Relaxed structures: LiLuS2

Films of LiLuS2 were cut with (001) or (101) faces. Each has the bulk's composition, and bare surfaces. Indices refer to the conventional cell of the ordered crystal (I41/amd). On the cubic axes of the simpler crystal in which Li and Lu aren't told apart, (001) is of the type {100} and (101) is of the type {210}. The in-plane lattice was held at the bulk's, and all atoms relaxed.

LiLuS2 (I41/amd), relaxed in HSE06:
{"group": "I4_1/amd", "origin": 2, "cell": {"a": 5.327, "c": 11.02}, "sites": [["Li", "4b", 0, 0.25, 0.375], ["Lu", "4a", 0, 0.25, 0.875], ["S", "8e", 0, 0.25, 0.1174]]}

LiLuS2 (I41/amd), relaxed in r2SCAN+D3(BJ):
{"group": "I4_1/amd", "origin": 2, "cell": {"a": 5.294, "c": 10.851}, "sites": [["Li", "4b", 0, 0.25, 0.375], ["Lu", "4a", 0, 0.25, 0.875], ["S", "8e", 0, 0.25, 0.1193]]}

The (001) surface of LiLuS2 (I41/amd), 8.1 Å film, relaxed in HSE06:
12
Lattice="5.3268 0 0 0 5.3268 0 0 0 18.5164" pbc="T T F"
S 0 0 6.341
Lu 0 2.663 6.593
S 2.663 2.663 6.591
Li 2.663 0 6.653
S 0 2.663 9.171
Li 0 0 9.258
S 2.663 0 9.346
Lu 2.663 2.663 9.258
Lu 2.663 0 11.923
Li 0 2.663 11.863
S 2.663 2.663 11.925
S 0 0 12.175

The (001) surface of LiLuS2 (I41/amd), 8.1 Å film, relaxed in PBEsol:
12
Lattice="5.2743 0 0 0 5.2743 0 0 0 18.5164" pbc="T T F"
S 0 0 6.394
Lu 0 2.637 6.643
S 2.637 2.637 6.621
Li 2.637 0 6.691
S 0 2.637 9.189
Li 0 0 9.258
S 2.637 0 9.328
Lu 2.637 2.637 9.258
Li 0 2.637 11.826
Lu 2.637 0 11.874
S 2.637 2.637 11.895
S 0 0 12.122

The (001) surface of LiLuS2 (I41/amd), 8.1 Å film, relaxed in r2SCAN:
12
Lattice="5.3185 0 0 0 5.3185 0 0 0 18.5164" pbc="T T F"
S 0 0 6.337
Li 2.659 0 6.634
Lu 0 2.659 6.603
S 2.659 2.659 6.599
S 0 2.659 9.171
Li 0 0 9.258
S 2.659 0 9.346
Lu 2.659 2.659 9.258
Lu 2.659 0 11.914
Li 0 2.659 11.882
S 2.659 2.659 11.917
S 0 0 12.18

The (001) surface of LiLuS2 (I41/amd), 8.1 Å film, relaxed in r2SCAN+D3(BJ):
12
Lattice="5.294 0 0 0 5.294 0 0 0 18.5164" pbc="T T F"
S 0 0 6.353
Lu 0 2.647 6.612
S 2.647 2.647 6.605
Li 2.647 0 6.657
S 0 2.647 9.177
Li 0 0 9.258
S 2.647 0 9.339
Lu 2.647 2.647 9.258
Lu 2.647 0 11.904
Li 0 2.647 11.859
S 2.647 2.647 11.912
S 0 0 12.164

The (101) surface of LiLuS2 (I41/amd), 9.5 Å film, relaxed in HSE06:
16
Lattice="5.3268 0 0 -2.6634 6.1195 0 0 0 21.2932" pbc="T T F"
S 0 4.635 6.478
Li 2.663 4.548 6.775
S 2.663 2.282 7.671
Lu 0 2.481 7.822
Lu 0 5.974 8.702
S 2.663 6.092 8.758
Li 2.663 3.498 10.073
S 0 3.635 10.086
S 2.663 0.97 11.207
Li 0 1.107 11.22
S 2.663 4.632 12.536
Lu 0 4.75 12.592
Lu 2.663 2.124 13.471
S 0 2.323 13.622
Li 0 0.057 14.518
S 0 6.089 14.815

The (101) surface of LiLuS2 (I41/amd), 9.5 Å film, relaxed in PBEsol:
16
Lattice="5.2743 0 0 -2.6372 6.0078 0 0 0 21.2932" pbc="T T F"
S 0 4.544 6.515
Li 2.637 4.47 6.793
S 2.637 2.222 7.675
Lu 0 2.411 7.861
Lu 0 5.855 8.729
S 2.637 5.945 8.809
S 0 3.547 10.102
Li 2.637 3.457 10.055
S 2.637 0.974 11.192
Li 0 1.063 11.238
S 2.637 4.583 12.485
Lu 0 4.674 12.564
Lu 2.637 2.109 13.432
S 0 2.299 13.618
Li 0 0.051 14.5
S 0 5.985 14.778

The (101) surface of LiLuS2 (I41/amd), 9.5 Å film, relaxed in r2SCAN:
16
Lattice="5.3185 0 0 -2.6592 6.1051 0 0 0 21.2932" pbc="T T F"
S 0 4.618 6.487
Li 2.659 4.538 6.752
S 2.659 2.267 7.666
Lu 0 2.471 7.836
Lu 0 5.96 8.702
S 2.659 6.072 8.762
Li 2.659 3.51 10.07
S 0 3.628 10.087
S 2.659 0.966 11.206
Li 0 1.084 11.223
S 2.659 4.627 12.531
Lu 0 4.739 12.591
Lu 2.659 2.122 13.457
S 0 2.327 13.628
Li 0 0.056 14.541
S 0 6.081 14.807

The (101) surface of LiLuS2 (I41/amd), 9.5 Å film, relaxed in r2SCAN+D3(BJ):
16
Lattice="5.294 0 0 -2.647 6.0368 0 0 0 21.2932" pbc="T T F"
S 0 4.575 6.491
Li 2.647 4.495 6.762
S 2.647 2.237 7.662
Lu 0 2.427 7.833
Lu 0 5.886 8.721
S 2.647 5.981 8.792
Li 2.647 3.47 10.07
S 0 3.563 10.091
S 2.647 0.979 11.202
Li 0 1.073 11.223
S 2.647 4.598 12.501
Lu 0 4.694 12.572
Lu 2.647 2.115 13.46
S 0 2.305 13.631
Li 0 0.048 14.531
S 0 6.004 14.802
